Trigonal Hg3Ga3S3Te2Se from first principles

This crystal was built from InGaSSe (P3m1) by replacing 66.7% of the Se by Te in an ordered pattern, then replacing In by Tl, then replacing Tl by Hg.

The geometry is from r2SCAN+D3(BJ) (our DFT code, 500 eV cutoff) under symmetry constraints. Values from the hybrid HSE06+D3(BJ) (our DFT code) and rVV10 (our DFT code) follow a separate relaxation.

Computing times, on virtual CPUs of a shared AMD EPYC server
Method | k-points | One run
r2SCAN+D3(BJ) (our DFT code) | 5×5×4 | 1.7 min on 1 CPU
rVV10 (our DFT code) | 5×5×4 | 53 s on 1 CPU
r2SCAN (our DFT code) | 5×5×4 | 70 s on 1 CPU
mTASK (VASP) | 5×5×4 | not given
HSE06+D3(BJ) (our DFT code) | 5×5×4 | 2.1 min on 6 CPUs
One run is the wall time to compute the 12-atom cell from scratch, at fixed geometry with those k-points, plus any analysis of its bands, orbitals and charges, which differs between methods.

The cell's proportions changed by 28% as it relaxed. A machine-learned potential finds that this structure, once disturbed, distorts and gains at least 42 meV per atom. The formation energy's elemental references include the S8 molecule. HSE06+D3(BJ) (our DFT code): In tests on layered crystals, this functional made a layer's own lattice about 1% too small, and put the layers about 3% too close. HSE06+D3(BJ) tends to make a metal's bands too wide and its moments too large, so a GGA is often nearer to measurement. The density of states is a broadened average over interpolated bands, and can be 20% or more from the value at the Fermi level itself.

data_Hg3Ga3S3Te2Se
_symmetry_space_group_name_H-M 'P31m'
_symmetry_Int_Tables_number 157
_cell_length_a 6.157
_cell_length_b 6.157
_cell_length_c 9.188
_cell_angle_alpha 90
_cell_angle_beta 90
_cell_angle_gamma 120
loop_
_atom_site_label
_atom_site_fract_x
_atom_site_fract_y
_atom_site_fract_z
S1 0 0.3324 0.5811
Ga1 0 0.6653 0.6986
Se1 0 0 0.1776
Te1 0.3333 0.6667 0.2096
Hg1 0 0.6727 0.9701

Method | Formation energy (eV/atom) | Volume per atom (Å³) | Density of states within 0.4 eV of E_F (states/eV per atom) | Highest phonon at Γ (cm⁻¹)
r2SCAN+D3(BJ) | −0.334 | 25.14 | 0.21 | 348
HSE06+D3(BJ) | −0.329 | 23.87 | 0.18 | n/a
rVV10 | −0.268 | 26.25 | 0.25 | 324

It has no band gap in r2SCAN+D3(BJ), and the states at the Fermi level are mainly Te p and Se p. It has none in HSE06+D3(BJ) either.

At 0 K, r2SCAN+D3(BJ) finds it unstable, with imaginary vibration at the zone centre (down to 64i cm⁻¹).